Crystal record: La2Zn4AlGa3 (C222)

La2Zn4AlGa3 was modelled from YZn2Ga2 (I4/mmm) by replacing 25% of the Ga by Al in an ordered pattern, then replacing Y by La.

The geometry is from r2SCAN (our DFT code, 500 eV cutoff) under symmetry constraints. Values from PBEsol (our DFT code) and the machine-learned potential PET-OMat-S follow a separate relaxation.

Computing times, on virtual CPUs of a shared AMD EPYC server
Method | k-points | One run
r2SCAN (our DFT code) | 7×6×7 | 2.3 min on 1 CPU
PBEsol (our DFT code) | 7×6×7 | 66 s on 1 CPU
r2SCAN+SOC (our DFT code) | 7×6×7 | 2.8 min on 2 CPUs
HSE06 (our DFT code) | 7×6×7 | 96 s on 8 CPUs
PET-OMat-S | n/a | under 1 s on 1 CPU
One run is the wall time to compute the 10-atom cell from scratch, at fixed geometry with those k-points, plus any analysis of its bands, orbitals and charges, which differs between methods.

The density of states is a broadened average over interpolated bands, and can be 20% or more from the value at the Fermi level itself.

The crystal is orthorhombic (C222). Its primitive cell in POSCAR format:
La2Zn4AlGa3
1.0
4.2649 4.2649 0
4.2737 -4.2737 0
-2.1324 -2.1324 -5.3601
Zn Al Ga La
4 1 3 2
Direct
0.1156 0.4995 0.2299
0.6143 0.0005 0.2299
0.3857 0.0005 0.7701
0.8844 0.4995 0.7701
0 0.75 0.5
0.5 0.25 0.5
0.5 0.75 0.5
0 0.25 0.5
0 0.0008 0
0.5 0.4992 0

At 0 K, r2SCAN finds no imaginary vibration at the zone centre.

Property | r2SCAN | PBEsol | PET-OMat-S
Formation energy (eV/atom) | −0.536 | −0.494 | −0.490
Volume per atom (Å³) | 19.54 | 19.03 | 20.07
Bulk modulus (GPa) | n/a | 81 | 69
Density of states at E_F (states/eV per atom) | 0.33 | 0.35 | n/a
Shear modulus (GPa) | n/a | 47 | 41
Debye temperature from elasticity (K) | n/a | 328 | 306
Highest phonon at Γ (cm⁻¹) | 263 | 265 | 251

It has no band gap in r2SCAN. It has none in HSE06 either. With 9×8×9 k-points in place of 7×6×7, r2SCAN gives a density of states at E_F of 0.29 states/eV per atom. MS1 in the program VASP has no result, as its relaxation didn't settle in 14 steps.